Relaxed structures: InGa2P3

One point defect at a time was put into InGa2P3: Ga vacancy (site 1 of 4); Ga vacancy (site 3 of 4); H interstitial. The perfect cell has 36 atoms. Its lattice was held, and the atoms relaxed.

A neutral Ga vacancy (site 1 of 4) in InGa2P3 (P3m1), 36-atom cell, spin-polarized, relaxed in r2SCAN (VASP):
{"group": "P31m", "cell": {"a": 6.855, "c": 19.49}, "sites": [["Ga", "2b", "1/3", "2/3", 0.8282], ["Ga", "3c", 0, 0.3334, 0.5087], ["Ga", "3c", 0, 0.6666, 0.1651], ["Ga", "3c", 0, 0.6678, 0.67], ["In", "1a", 0, 0, 0.3359], ["In", "2b", "1/3", "2/3", 0.3357], ["In", "3c", 0, 0.3329, 0.9908], ["P", "1a", 0, 0, 0.2049], ["P", "1a", 0, 0, 0.7071], ["P", "2b", "1/3", "2/3", 0.2047], ["P", "2b", "1/3", "2/3", 0.7061], ["P", "3c", 0, 0.3303, 0.8618], ["P", "3c", 0, 0.3337, 0.3873], ["P", "3c", 0, 0.6672, 0.0447], ["P", "3c", 0, 0.6677, 0.5471]]}

A neutral Ga vacancy (site 1 of 4) in InGa2P3 (P3m1), 36-atom cell, spin-polarized, relaxed in PBEsol (VASP) (doubtful):
{"group": "P31m", "cell": {"a": 6.831, "c": 19.419}, "sites": [["Ga", "2b", "1/3", "2/3", 0.1719], ["Ga", "3c", 0, 0.3256, 0.3283], ["Ga", "3c", 0, 0.3338, 0.8357], ["Ga", "3c", 0, 0.6665, 0.4903], ["In", "1a", 0, 0, 0.6643], ["In", "2b", "1/3", "2/3", 0.6645], ["In", "3c", 0, 0.6676, 0.0111], ["P", "1a", 0, 0, 0.2829], ["P", "1a", 0, 0, 0.7959], ["P", "2b", "1/3", "2/3", 0.294], ["P", "2b", "1/3", "2/3", 0.7958], ["P", "3c", 0, 0.3315, 0.4518], ["P", "3c", 0, 0.3329, 0.9568], ["P", "3c", 0, 0.6663, 0.6124], ["P", "3c", 0, 0.6831, 0.1406]]}

A neutral Ga vacancy (site 3 of 4) in InGa2P3 (P3m1), 36-atom cell, spin-polarized, relaxed in r2SCAN (VASP):
{"group": "P31m", "cell": {"a": 6.855, "c": 19.49}, "sites": [["Ga", "2b", "1/3", "2/3", 0.4963], ["Ga", "3c", 0, 0.3305, 0.6636], ["Ga", "3c", 0, 0.332, 0.1649], ["Ga", "3c", 0, 0.6662, 0.8236], ["In", "1a", 0, 0, 0.9939], ["In", "2b", "1/3", "2/3", 0.9934], ["In", "3c", 0, 0.7259, 0.3356], ["P", "1a", 0, 0, 0.4993], ["P", "1a", 0, 0, 0.8616], ["P", "2b", "1/3", "2/3", 0.3769], ["P", "2b", "1/3", "2/3", 0.8618], ["P", "3c", 0, 0.3169, 0.5416], ["P", "3c", 0, 0.3341, 0.0433], ["P", "3c", 0, 0.6652, 0.7014], ["P", "3c", 0, 0.6675, 0.2032]]}

A neutral Ga vacancy (site 3 of 4) in InGa2P3 (P3m1), 36-atom cell, spin-polarized, relaxed in PBEsol (VASP):
{"group": "P31m", "cell": {"a": 6.831, "c": 19.419}, "sites": [["Ga", "2b", "1/3", "2/3", 0.5034], ["Ga", "3c", 0, 0.3338, 0.1765], ["Ga", "3c", 0, 0.668, 0.8346], ["Ga", "3c", 0, 0.6698, 0.3368], ["In", "1a", 0, 0, 0.0061], ["In", "2b", "1/3", "2/3", 0.0067], ["In", "3c", 0, 0.2737, 0.6639], ["P", "1a", 0, 0, 0.1383], ["P", "1a", 0, 0, 0.5029], ["P", "2b", "1/3", "2/3", 0.1382], ["P", "2b", "1/3", "2/3", 0.6233], ["P", "3c", 0, 0.3324, 0.7961], ["P", "3c", 0, 0.335, 0.2989], ["P", "3c", 0, 0.6658, 0.9562], ["P", "3c", 0, 0.6832, 0.4591]]}

A neutral H interstitial in InGa2P3 (P3m1), 36-atom cell, spin-polarized, relaxed in r2SCAN (VASP):
37
Lattice="5.9363 -3.4273 0 5.9363 3.4273 0 0 0 19.4896" pbc="T T T"
In 7.835 -0.056 0.103
In 11.784 -0.041 0.103
In 3.874 -0.048 0.163
P 3.909 -0.028 2.694
P 7.871 -0.022 2.652
P 5.895 3.4 2.652
Ga 5.9 -1.169 3.409
Ga 9.852 -1.16 3.409
Ga 7.87 2.259 3.415
P 5.908 -1.161 5.768
P 9.864 -1.158 5.768
P 7.886 2.268 5.77
Ga 7.885 -2.299 6.516
Ga 5.913 1.129 6.506
Ga 9.867 1.123 6.516
P 7.899 -2.293 8.874
P 5.934 1.141 8.859
P 9.879 1.132 8.874
Ga 3.961 0.002 9.577
Ga 7.9 -0.009 9.622
Ga 11.857 -0.008 9.622
P 3.989 0.018 11.907
P 7.907 -0.006 11.978
P 11.864 -0.004 11.978
In 2.022 -1.117 12.866
In 5.918 -1.143 12.949
In 3.948 2.27 12.949
P 2.362 -0.921 15.369
P 5.896 -1.231 15.494
P 9.797 -1.133 15.494
H 7.015 1.765 15.762
Ga 7.889 -2.221 16.29
Ga 5.555 0.922 16.343
Ga 9.936 1.088 16.29
P 1.911 1.085 18.625
P 5.835 1.084 18.644
P 9.81 1.112 18.625

A neutral H interstitial in InGa2P3 (P3m1), 36-atom cell, spin-polarized, relaxed in PBEsol (VASP):
37
Lattice="5.9155 -3.4153 0 5.9155 3.4153 0 0 0 19.4191" pbc="T T T"
In 7.816 -0.055 0.112
In 11.748 -0.035 0.112
In 3.871 -0.042 0.172
P 7.842 -0.023 2.645
P 5.873 3.387 2.645
P 3.895 -0.028 2.689
Ga 5.877 -1.167 3.395
Ga 9.815 -1.158 3.395
Ga 7.839 2.249 3.4
P 5.887 -1.157 5.746
P 9.829 -1.154 5.746
P 7.859 2.261 5.748
Ga 7.857 -2.291 6.487
Ga 5.893 1.125 6.477
Ga 9.832 1.119 6.487
P 7.872 -2.283 8.84
P 5.914 1.138 8.825
P 9.846 1.128 8.84
Ga 3.946 0.001 9.532
Ga 7.874 -0.008 9.58
Ga 5.902 3.408 9.58
P 3.975 0.018 11.86
P 7.882 -0.003 11.931
P 5.91 3.412 11.931
In 2.016 -1.113 12.823
In 5.899 -1.137 12.895
In 3.937 2.262 12.895
P 2.345 -0.923 15.323
P 5.878 -1.229 15.43
P 9.762 -1.125 15.43
H 6.987 1.757 15.712
Ga 7.859 -2.209 16.239
Ga 9.904 1.08 16.239
Ga 5.492 0.894 16.296
P 1.912 1.083 18.565
P 5.826 1.087 18.576
P 9.781 1.115 18.565
